Relaxed structures: Zn6S2Se3Te

One point defect at a time was put into Zn6S2Se3Te: S vacancy (site 1 of 2); Zn vacancy (site 6 of 6); S-on-Se antisite (site 2 of 3). The perfect cell has 36 atoms. Its lattice was held, and the atoms relaxed.

A neutral S vacancy (site 1 of 2) in Zn6S2Se3Te (Cm), 36-atom cell, relaxed in r2SCAN:
35
Lattice="6.6201 -5.9995 0.0135 -6.6201 -5.9995 -0.0135 4.7953 0 -10.1902" pbc="T T T"
Zn 4.823 -3.964 -10.184
Zn 4.868 -7.937 -10.102
Se 4.321 -1.854 -9.014
Se 4.234 -9.974 -8.912
Se 4.095 -5.941 -8.923
Zn 1.536 -5.835 -8.787
Zn 1.782 -9.968 -8.495
Zn 8.45 -7.902 -8.513
S 1.212 -7.909 -7.443
S 1.217 -3.925 -7.374
S 7.823 -5.952 -7.301
Zn -1.078 -7.968 -6.908
Zn 5.487 -5.974 -6.854
Zn -1.087 -3.94 -6.841
Se 4.819 -7.963 -5.565
Se -1.768 -5.976 -5.615
Se 4.849 -3.956 -5.614
Zn 2.366 -7.989 -5.37
Zn 2.41 -4.022 -5.372
Zn 9.032 -5.942 -5.285
Te 1.779 -6 -3.799
Te 1.693 -2.018 -3.844
Te 1.853 -9.992 -3.7
Zn -0.813 -5.945 -3.359
Zn 5.907 -4.045 -3.403
Zn 5.721 -8.03 -3.266
Se -1.221 -8.008 -2.05
Se 5.459 -5.978 -1.953
Se -1.447 -4.044 -1.953
Zn 3.114 -2.572 -1.795
Zn 3.051 -6.124 -1.469
Zn -3.87 -4.374 -1.056
S 2.388 -8.038 -0.291
S 2.381 -4.127 -0.313
Zn -6.046 -5.805 -0.029

A neutral S vacancy (site 1 of 2) in Zn6S2Se3Te (Cm), 36-atom cell, relaxed in PBEsol:
35
Lattice="6.5764 -5.9625 0.0126 -6.5764 -5.9625 -0.0126 4.7648 0 -10.1298" pbc="T T T"
Zn 4.796 -3.942 -10.122
Zn 4.839 -7.886 -10.039
Se 4.296 -1.836 -8.966
Se 4.21 -9.918 -8.863
Se 4.054 -5.903 -8.869
Zn 1.502 -5.799 -8.758
Zn 8.396 -7.851 -8.462
Zn 1.77 -9.906 -8.444
S 1.206 -7.855 -7.406
S 7.769 -5.914 -7.259
S 1.211 -3.901 -7.338
Zn -1.067 -7.921 -6.868
Zn 5.448 -5.938 -6.816
Zn -1.076 -3.914 -6.801
Se -1.756 -5.94 -5.583
Se 4.819 -3.931 -5.578
Se 4.783 -7.915 -5.53
Zn 2.344 -7.937 -5.343
Zn 8.97 -5.904 -5.254
Zn 2.393 -3.998 -5.346
Te 1.771 -5.961 -3.773
Te 1.672 -2.006 -3.827
Te 1.851 -9.928 -3.664
Zn 5.869 -4.021 -3.379
Zn -0.809 -5.907 -3.339
Zn 5.674 -7.98 -3.243
Se -1.204 -7.957 -2.038
Se 5.438 -5.94 -1.927
Se -1.448 -4.02 -1.936
Zn 3.091 -2.554 -1.786
Zn 3.039 -6.087 -1.458
Zn -3.844 -4.347 -1.044
S 2.374 -7.995 -0.293
S 2.364 -4.109 -0.31
Zn -5.979 -5.773 -0.022

A neutral Zn vacancy (site 6 of 6) in Zn6S2Se3Te (Cm), 36-atom cell, relaxed in r2SCAN:
35
Lattice="6.6201 -5.9995 0.0135 -6.6201 -5.9995 -0.0135 4.7953 0 -10.1902" pbc="T T T"
Zn -1.703 -6 -10.168
Zn 4.885 -7.927 -10.092
Zn 4.885 -4.072 -10.092
Se 4.208 -9.995 -8.919
Se 4.119 -6 -8.883
Se 4.208 -2.004 -8.919
Zn 1.76 -9.981 -8.472
Zn 1.76 -2.018 -8.472
S 1.2 -8.054 -7.356
S 1.2 -3.946 -7.356
S 7.847 -6 -7.32
Zn -1.039 -8.025 -6.883
Zn 5.526 -6 -6.937
Zn -1.039 -3.974 -6.883
Se 4.839 -7.981 -5.592
Se -1.754 -6 -5.622
Se 4.839 -4.019 -5.592
Zn 2.408 -7.996 -5.458
Zn 2.408 -4.003 -5.458
Zn 9.066 -6 -5.366
Te 1.791 -9.991 -3.79
Te 1.779 -6 -3.814
Te 1.791 -2.008 -3.79
Zn -0.815 -6 -3.362
Zn 5.815 -8.006 -3.35
Zn 5.815 -3.993 -3.35
Se -1.26 -7.998 -2.022
Se 5.351 -6 -2.026
Se -1.26 -4.002 -2.022
Zn -3.638 -7.951 -1.394
Zn 2.977 -6 -1.435
Zn -3.638 -4.048 -1.394
S 2.412 -7.999 -0.33
S -4.243 -6 -0.343
S 2.412 -4 -0.33

A neutral Zn vacancy (site 6 of 6) in Zn6S2Se3Te (Cm), 36-atom cell, relaxed in PBEsol:
35
Lattice="6.5764 -5.9625 0.0126 -6.5764 -5.9625 -0.0126 4.7648 0 -10.1298" pbc="T T T"
Zn -1.683 -5.963 -10.111
Zn 4.855 -7.871 -10.026
Zn 4.855 -4.054 -10.026
Se 4.179 -9.934 -8.867
Se 4.179 -1.991 -8.867
Se 4.05 -5.963 -8.823
Zn 1.746 -9.919 -8.417
Zn 1.746 -2.006 -8.417
S 1.204 -7.976 -7.336
S 7.79 -5.963 -7.28
S 1.204 -3.949 -7.336
Zn 5.484 -5.963 -6.903
Zn -1.022 -7.976 -6.845
Zn -1.022 -3.949 -6.845
Se 4.81 -7.933 -5.563
Se -1.739 -5.963 -5.592
Se 4.81 -3.992 -5.563
Zn 2.386 -7.955 -5.426
Zn 2.386 -3.97 -5.426
Zn 9.004 -5.963 -5.333
Te 1.783 -9.929 -3.764
Te 1.773 -5.963 -3.795
Te 1.783 -1.996 -3.764
Zn 5.779 -7.958 -3.332
Zn -0.805 -5.963 -3.343
Zn 5.779 -3.967 -3.332
Se -1.25 -7.947 -2.005
Se 5.318 -5.963 -2.014
Se -1.25 -3.978 -2.005
Zn -3.619 -7.898 -1.383
Zn 2.953 -5.963 -1.428
Zn -3.619 -4.027 -1.383
S 2.394 -7.949 -0.327
S -4.195 -5.963 -0.304
S 2.394 -3.976 -0.327

A neutral S-on-Se antisite (site 2 of 3) in Zn6S2Se3Te (Cm), 36-atom cell, relaxed in r2SCAN:
36
Lattice="6.6201 -5.9995 0.0135 -6.6201 -5.9995 -0.0135 4.7953 0 -10.1902" pbc="T T T"
Zn 4.866 -8 -10.166
Zn -1.758 -6 -10.176
Zn 4.866 -4 -10.166
Se 4.2 -10.002 -8.893
Se 4.211 -6 -8.9
Se 4.2 -1.997 -8.893
Zn 8.368 -8.005 -8.478
Zn 1.758 -6 -8.498
Zn 8.368 -3.994 -8.478
S 1.194 -7.988 -7.326
S 7.862 -6 -7.305
S 1.194 -4.012 -7.326
Zn -1.11 -7.933 -6.811
Zn 5.555 -6 -6.828
Zn -1.11 -4.066 -6.811
Se 4.853 -8.015 -5.599
S -1.767 -6 -5.615
Se 4.853 -3.984 -5.599
Zn 2.417 -7.996 -5.333
Zn 2.417 -4.003 -5.333
Zn 2.513 0 -5.339
Te 1.803 -10.011 -3.823
Te 1.768 -6 -3.818
Te 1.803 -1.988 -3.823
Zn -0.816 -6 -3.455
Zn 5.849 -7.995 -3.363
Zn 5.849 -4.004 -3.363
Se -1.259 -7.989 -2.057
Se -1.259 -4.01 -2.057
Se 5.347 -6 -2.026
Zn -3.638 -8 -1.487
Zn 2.964 -6 -1.47
Zn -3.638 -3.999 -1.487
S 2.396 -8.002 -0.322
S -4.224 -6 -0.339
S 2.396 -3.997 -0.322

A neutral S-on-Se antisite (site 2 of 3) in Zn6S2Se3Te (Cm), 36-atom cell, relaxed in PBEsol:
36
Lattice="6.5764 -5.9625 0.0126 -6.5764 -5.9625 -0.0126 4.7648 0 -10.1298" pbc="T T T"
Zn 4.837 -7.95 -10.106
Zn -1.743 -5.963 -10.115
Zn 4.837 -3.975 -10.106
Se 4.173 -9.939 -8.84
Se 4.184 -5.963 -8.846
Se 4.173 -1.986 -8.84
Zn 8.312 -7.956 -8.427
Zn 1.746 -5.963 -8.446
Zn 8.312 -3.969 -8.427
S 1.186 -7.938 -7.284
S 7.813 -5.963 -7.263
S 1.186 -3.987 -7.284
Zn -1.101 -7.882 -6.769
Zn 5.523 -5.963 -6.787
Zn -1.101 -4.043 -6.769
Se 4.82 -7.966 -5.566
S -1.755 -5.963 -5.582
Se 4.82 -3.959 -5.566
Zn 2.399 -7.947 -5.303
Zn 2.399 -3.978 -5.303
Zn 2.498 0 -5.309
Te 1.792 -9.95 -3.799
Te 1.757 -5.963 -3.793
Te 1.792 -1.975 -3.799
Zn -0.812 -5.963 -3.437
Zn 5.809 -7.946 -3.343
Zn 5.809 -3.979 -3.343
Se -1.249 -7.939 -2.045
Se 5.313 -5.963 -2.014
Se -1.249 -3.987 -2.045
Zn -3.614 -7.951 -1.476
Zn 2.944 -5.963 -1.459
Zn -3.614 -3.974 -1.476
S 2.382 -7.953 -0.322
S -4.195 -5.963 -0.338
S 2.382 -3.972 -0.322
